Relaxed structures: CaMg4Rh

One point defect at a time was put into CaMg4Rh: Mg vacancy (5-fold site); Mg-on-Ca antisite; Mg-on-Rh antisite. The perfect cell has 24 atoms. Its lattice was held, and the atoms relaxed.

CaMg4Rh (Pmma), relaxed in r2SCAN:
{"group": "Pmma", "cell": {"a": 8.677, "b": 4.244, "c": 7.507}, "sites": [["Ca", "2e", 0.25, 0, 0.4077], ["Mg", "2a", 0, 0, 0], ["Mg", "2f", 0.25, 0.5, 0.0384], ["Mg", "4j", 0.0708, 0.5, 0.7], ["Rh", "2e", 0.25, 0, 0.8027]]}

CaMg4Rh (Pmma), relaxed in PBEsol:
{"group": "Pmma", "cell": {"a": 8.647, "b": 4.218, "c": 7.454}, "sites": [["Ca", "2e", 0.25, 0, 0.4085], ["Mg", "2a", 0, 0, 0], ["Mg", "2f", 0.25, 0.5, 0.0394], ["Mg", "4j", 0.0701, 0.5, 0.6977], ["Rh", "2e", 0.25, 0, 0.8012]]}

A neutral Mg vacancy (5-fold site) in CaMg4Rh (Pmma), 24-atom cell, relaxed in r2SCAN (doubtful: the result may have an error that comes from the set-up or the analysis):
23
Lattice="0 8.4871 0 0 -4.2435 -7.5066 -8.677 0 0" pbc="T T T"
Mg -4.338 0.005 -7.468
Mg -4.338 4.239 -7.468
Mg -6.576 2.122 -7.342
Mg -6.501 -2.122 -7.196
Rh -2.134 -0.005 -6.037
Rh -2.134 4.249 -6.037
Mg -0.615 -2.122 -5.339
Mg -3.715 -2.122 -5.235
Mg -3.721 2.122 -5.222
Mg -0.607 2.122 -5.249
Ca -6.563 -0.025 -4.398
Ca -6.563 4.269 -4.398
Ca -2.179 -0.005 -3.053
Ca -2.179 4.248 -3.053
Mg -8.06 2.122 -2.233
Mg -4.94 2.122 -2.236
Mg -4.968 6.365 -2.248
Rh -6.441 0.058 -1.445
Rh -6.441 4.186 -1.445
Mg -2.175 2.122 -0.323
Mg -2.205 6.365 -0.258
Mg -8.673 -0.032 -0.068
Mg -8.673 4.276 -0.068

A neutral Mg vacancy (5-fold site) in CaMg4Rh (Pmma), 24-atom cell, relaxed in PBEsol (doubtful: the result may have an error that comes from the set-up or the analysis):
23
Lattice="0 8.4367 0 0 -4.2183 -7.4537 -8.6466 0 0" pbc="T T T"
Mg -4.324 0 -7.414
Mg -4.324 4.218 -7.414
Mg -6.55 2.109 -7.276
Mg -6.487 -2.109 -7.139
Rh -2.128 -0.005 -5.983
Rh -2.128 4.224 -5.983
Mg -0.597 -2.109 -5.269
Mg -3.704 -2.109 -5.182
Mg -3.711 2.109 -5.169
Mg -0.596 2.109 -5.202
Ca -6.546 -0.032 -4.356
Ca -6.546 4.25 -4.356
Ca -2.16 -0.006 -3.038
Ca -2.16 4.224 -3.038
Mg -8.035 2.109 -2.238
Mg -4.914 2.109 -2.238
Mg -4.952 6.327 -2.248
Rh -6.424 0.054 -1.451
Rh -6.424 4.164 -1.451
Mg -2.16 2.109 -0.322
Mg -2.203 6.327 -0.269
Mg -0.003 -0.043 -0.082
Mg -0.003 4.261 -0.082

A neutral Mg-on-Ca antisite in CaMg4Rh (Pmma), 24-atom cell, relaxed in r2SCAN (doubtful: the result may have an error that comes from the set-up or the analysis):
24
Lattice="0 8.4871 0 0 -4.2435 -7.5066 -8.677 0 0" pbc="T T T"
Mg -8.643 0 -7.443
Mg -4.373 0 -7.443
Mg -6.508 -2.218 -7.178
Mg -6.508 2.218 -7.178
Rh -2.169 4.244 -6.101
Rh -2.169 0 -6
Mg -3.738 -2.192 -5.253
Mg -0.6 -2.192 -5.253
Mg -3.738 2.192 -5.253
Mg -0.6 2.192 -5.253
Ca -6.508 0 -4.453
Mg -6.508 4.244 -4.274
Ca -2.169 0 -3.075
Ca -2.169 4.244 -3.057
Mg -8.039 2.178 -2.274
Mg -4.977 2.178 -2.274
Mg -8.039 6.309 -2.274
Mg -4.977 6.309 -2.274
Rh -6.508 0 -1.551
Rh -6.508 4.244 -1.449
Mg -2.169 2.165 -0.296
Mg -2.169 6.322 -0.296
Mg -4.314 0 -0.09
Mg -0.024 0 -0.09

A neutral Mg-on-Ca antisite in CaMg4Rh (Pmma), 24-atom cell, relaxed in PBEsol (doubtful: the result may have an error that comes from the set-up or the analysis):
24
Lattice="0 8.4367 0 0 -4.2183 -7.4537 -8.6466 0 0" pbc="T T T"
Mg -8.615 0 -7.397
Mg -4.355 0 -7.397
Mg -6.485 -2.195 -7.122
Mg -6.485 2.195 -7.122
Rh -2.162 0 -5.953
Rh -2.162 4.218 -6.041
Mg -3.727 -2.169 -5.2
Mg -0.597 -2.169 -5.2
Mg -3.727 2.169 -5.2
Mg -0.597 2.169 -5.2
Ca -6.485 0 -4.417
Mg -6.485 4.218 -4.247
Ca -2.162 0 -3.055
Ca -2.162 4.218 -3.044
Mg -8.019 2.159 -2.272
Mg -4.951 2.159 -2.272
Mg -8.019 6.278 -2.272
Mg -4.951 6.278 -2.272
Rh -6.485 0 -1.544
Rh -6.485 4.218 -1.447
Mg -2.162 2.148 -0.305
Mg -2.162 6.289 -0.305
Mg -4.302 0 -0.08
Mg -0.021 0 -0.08

A neutral Mg-on-Rh antisite in CaMg4Rh (Pmma), 24-atom cell, relaxed in r2SCAN:
24
Lattice="0 8.4871 0 0 -4.2435 -7.5066 -8.677 0 0" pbc="T T T"
Mg -4.31 4.244 -7.473
Mg -0.029 4.244 -7.473
Mg -4.267 0 -7.405
Mg -0.072 0 -7.405
Mg -6.508 -2.196 -7.185
Mg -6.508 2.196 -7.185
Rh -2.169 4.244 -5.977
Rh -2.169 0 -5.936
Mg -3.728 -2.144 -5.237
Mg -0.61 -2.144 -5.237
Mg -3.728 2.144 -5.237
Mg -0.61 2.144 -5.237
Ca -6.508 4.244 -4.68
Ca -6.508 0 -4.531
Ca -2.169 0 -3.075
Ca -2.169 4.244 -3.026
Mg -8.169 1.913 -2.298
Mg -4.847 1.913 -2.298
Mg -8.169 6.574 -2.298
Mg -4.847 6.574 -2.298
Mg -6.508 4.244 -1.638
Rh -6.508 0 -1.447
Mg -2.169 2.11 -0.26
Mg -2.169 6.377 -0.26

A neutral Mg-on-Rh antisite in CaMg4Rh (Pmma), 24-atom cell, relaxed in PBEsol:
24
Lattice="0 8.4367 0 0 -4.2183 -7.4537 -8.6466 0 0" pbc="T T T"
Mg -4.258 0 -7.354
Mg -0.066 0 -7.354
Mg -4.297 4.218 -7.418
Mg -0.026 4.218 -7.418
Mg -6.485 -2.18 -7.122
Mg -6.485 2.18 -7.122
Rh -2.162 0 -5.886
Rh -2.162 4.218 -5.928
Mg -3.721 -2.131 -5.186
Mg -0.603 -2.131 -5.186
Mg -3.721 2.131 -5.186
Mg -0.603 2.131 -5.186
Ca -6.485 4.218 -4.651
Ca -6.485 0 -4.487
Ca -2.162 0 -3.057
Ca -2.162 4.218 -3.014
Mg -8.151 1.901 -2.294
Mg -4.819 1.901 -2.294
Mg -8.151 6.536 -2.294
Mg -4.819 6.536 -2.294
Mg -6.485 4.218 -1.641
Rh -6.485 0 -1.445
Mg -2.162 2.1 -0.268
Mg -2.162 6.337 -0.268
